Fe3PtMn4 (Pmmm)

This crystal was derived from Fe3PtNi4 (Pmmm; itself made from NiFe by substitution) by replacing Ni by Mn.

How was it computed?
Structure relaxed by PBEsol in the program VASP. Relaxed separately: the machine-learned potential PET-OMat-S.

Computing times, on virtual CPUs of a shared Intel Xeon server
Method | k-points | One run
PBEsol (VASP) | 16×8×6 | 3.1 min on 6 CPUs
PET-OMat-S | n/a | under 1 s on 1 CPU
One run is the wall time to compute the 8-atom cell from scratch, at fixed geometry with those k-points, plus any analysis of its bands, orbitals and charges, which differs between methods.

The properties listed below are for a state with no moment on Fe or Mn. Bulk Fe3PtMn4 was computed without spin, since parallel spins gain little or nothing in it. At its relaxed geometry under PBEsol, an antiparallel start keeps its moments and ends about 10 meV per magnetic atom lower, which may be the k-mesh's error, so whether it is magnetic is left open. The formation energy's elemental references include antiferromagnetic fcc Mn. The density of states is a broadened average over interpolated bands, and can be 20% or more from the value at the Fermi level itself.

Where are the atoms?
data_Fe3PtMn4
_symmetry_space_group_name_H-M 'Pmmm'
_symmetry_Int_Tables_number 47
_cell_length_a 2.509
_cell_length_b 4.988
_cell_length_c 6.907
_cell_angle_alpha 90
_cell_angle_beta 90
_cell_angle_gamma 90
loop_
_atom_site_label
_atom_site_fract_x
_atom_site_fract_y
_atom_site_fract_z
Fe1 0 0 0
Fe2 0 0 0.5
Fe3 0 0.5 0.5
Mn1 0.5 0.2292 0.2613
Pt1 0 0.5 0

What does the calculation predict?
Property | PBEsol | PET-OMat-S
Formation energy (eV/atom) | −0.006 | −0.016
Volume per atom (Å³) | 10.80 | 11.57
Bulk modulus (GPa) | n/a | 65
Density of states at E_F (states/eV per atom) | 1.36 | n/a

It has no band gap in PBEsol, and the states at the Fermi level are mainly Mn d and Fe d.

What is known of its stability?
At 0 K, PET-OMat-S finds no imaginary vibration in a supercell of 64 atoms.